Relaxed structures: Y2Ni2Se

Films of Y2Ni2Se were cut with (11-20) or (10-11) faces. Each has the bulk's composition, and bare surfaces. Indices refer to the conventional cell of the ordered crystal (R-3m). The in-plane lattice was held at the bulk's, and all atoms relaxed.

Y2Ni2Se (R-3m), spin-polarized, relaxed in PBEsol:
{"group": "R-3m", "cell": {"a": 3.91, "c": 22.239}, "sites": [["Ni", "6c", 0, 0, 0.1694], ["Se", "3a", 0, 0, 0], ["Y", "6c", 0, 0, 0.4171]]}

The (11-20) surface of Y2Ni2Se (R-3m), 7.8 Å film, spin-polarized, relaxed in r2SCAN:
20
Lattice="7.8887 0.0267 0 -1.9859 6.5217 0 0 0 18.8645" pbc="T T F"
Se -0.993 3.261 6.417
Ni 3.176 2.153 6.489
Ni 2.727 4.395 6.489
Y 5.633 0.677 6.68
Y 0.27 5.871 6.68
Y 1.192 2.72 8.331
Y 4.711 3.828 8.331
Se 0 0 8.367
Ni 3.71 1.144 8.455
Ni 2.193 5.404 8.455
Ni 3.186 2.144 10.41
Ni 2.717 4.405 10.41
Y 5.704 0.567 10.534
Se -0.993 3.261 10.498
Y 0.199 5.981 10.534
Y 1.263 2.61 12.185
Y 4.64 3.938 12.185
Se 0 0 12.447
Ni 3.72 1.134 12.376
Ni 2.183 5.414 12.376

The (11-20) surface of Y2Ni2Se (R-3m), 7.8 Å film, spin-polarized, relaxed in PBEsol:
20
Lattice="7.7489 0 0 -1.9726 6.478 0 0 0 18.8645" pbc="T T F"
Se -0.986 3.239 6.428
Ni 3.131 2.124 6.485
Ni 2.646 4.354 6.485
Y 5.55 0.652 6.709
Y 0.227 5.826 6.709
Y 1.153 2.698 8.344
Y 4.623 3.78 8.344
Se 0 0 8.408
Ni 3.604 1.115 8.454
Ni 2.172 5.363 8.454
Ni 3.158 2.124 10.41
Ni 2.618 4.354 10.41
Y 5.609 0.541 10.521
Se -0.986 3.239 10.456
Y 0.167 5.937 10.521
Y 1.213 2.587 12.155
Y 4.564 3.891 12.155
Se 0 0 12.436
Ni 3.632 1.115 12.38
Ni 2.144 5.363 12.38

The (10-11) surface of Y2Ni2Se (R-3m), 13.4 Å film, spin-polarized, relaxed in r2SCAN:
20
Lattice="3.936 0 0 -1.968 7.6394 0 0 0 25.8343" pbc="T T F"
Y 1.968 5.36 6.755
Ni 0 3.576 7.376
Se 0 7.2 7.77
Ni 1.968 3.344 8.494
Y 0 1.223 9.233
Y 0 4.889 9.847
Ni 1.968 2.799 10.69
Se 1.968 6.631 11.215
Ni 0 2.74 11.81
Y 1.968 0.67 12.647
Y 1.968 4.374 13.187
Ni 0 2.303 14.024
Se 0 6.051 14.619
Ni 1.968 2.244 15.144
Y 0 0.154 15.987
Y 0 3.82 16.602
Ni 1.968 1.699 17.34
Se 1.968 5.483 18.065
Ni 0 1.467 18.458
Y 0 7.323 19.079

The (10-11) surface of Y2Ni2Se (R-3m), 13.4 Å film, spin-polarized, relaxed in PBEsol:
20
Lattice="3.9096 0 0 -1.9548 7.4983 0 0 0 25.8343" pbc="T T F"
Y 1.955 5.293 6.811
Ni 0 3.511 7.381
Se 0 7.094 7.814
Ni 1.955 3.247 8.495
Y 0 1.194 9.269
Y 0 4.807 9.858
Ni 1.955 2.777 10.696
Se 1.955 6.508 11.225
Ni 0 2.685 11.815
Y 1.955 0.65 12.653
Y 1.955 4.3 13.182
Ni 0 2.265 14.019
Se 0 5.94 14.61
Ni 1.955 2.173 15.138
Y 0 0.143 15.976
Y 0 3.756 16.565
Ni 1.955 1.704 17.339
Se 1.955 5.354 18.02
Ni 0 1.439 18.453
Y 0 7.155 19.023
